Crystal record: CoNi7Si3Ge (Pm)

The starting structure is that of Ni2Si (Pnma), with 1/8 of the Ni replaced by Co and 1/4 of the Si replaced by Ge in one ordered arrangement.

Method
Structure relaxed by PBEsol in the program VASP. Relaxed separately: the machine-learned potential PET-OMat-S.

Computing times, on virtual CPUs of a shared server
Method | k-points | One run
PBEsol (VASP) | 7×9×5 | 2.7 min on 6 CPUs
PET-OMat-S | n/a | under 1 s on 1 CPU
One run is the wall time to compute the 12-atom cell from scratch, at fixed geometry with those k-points, plus any analysis of its bands, orbitals and charges, which differs between methods.

The density of states is a broadened average over interpolated bands, and can be 20% or more from the value at the Fermi level itself. The properties listed below are for a state with no moment on Co or Ni. The k-mesh alone can make changes of about 3% in the density of states, so its trend here is hardly resolved.

Properties
Property | Method and value
Formation energy (eV/atom) | PBEsol gives −0.558, PET-OMat-S gives −0.473
Volume per atom (Å³) | PBEsol gives 10.79, PET-OMat-S gives 11.15
Bulk modulus (GPa) | PET-OMat-S gives 190
Density of states within 0.4 eV of E_F (states/eV per atom) | PBEsol gives 0.44

It has no band gap in PBEsol, and the states at the Fermi level are mainly Ni d. The tight-binding model GFN1-xTB has no result, as its cell changes shape by over a third as it relaxes.

Stability
At 0 K, PET-OMat-S finds no imaginary vibration in a supercell of 48 atoms.

Structure
data_CoNi7Si3Ge
_symmetry_space_group_name_H-M 'Pm'
_symmetry_Int_Tables_number 6
_cell_length_a 4.945
_cell_length_b 3.703
_cell_length_c 7.07
_cell_angle_alpha 90
_cell_angle_beta 90.44
_cell_angle_gamma 90
loop_
_atom_site_label
_atom_site_fract_x
_atom_site_fract_y
_atom_site_fract_z
Si1 0.2913 0 0.6076
Si2 0.7097 0.5 0.3889
Si3 0.2096 0.5 0.1179
Co1 0.1698 0.5 0.4375
Ni1 0.4567 0 0.29
Ni2 0.5434 0.5 0.703
Ni3 0.957 0 0.2124
Ni4 0.052 0.5 0.7909
Ni5 0.323 0 0.9399
Ni6 0.665 0.5 0.0675
Ni7 0.8317 0 0.5574
Ge1 0.7909 0 0.8871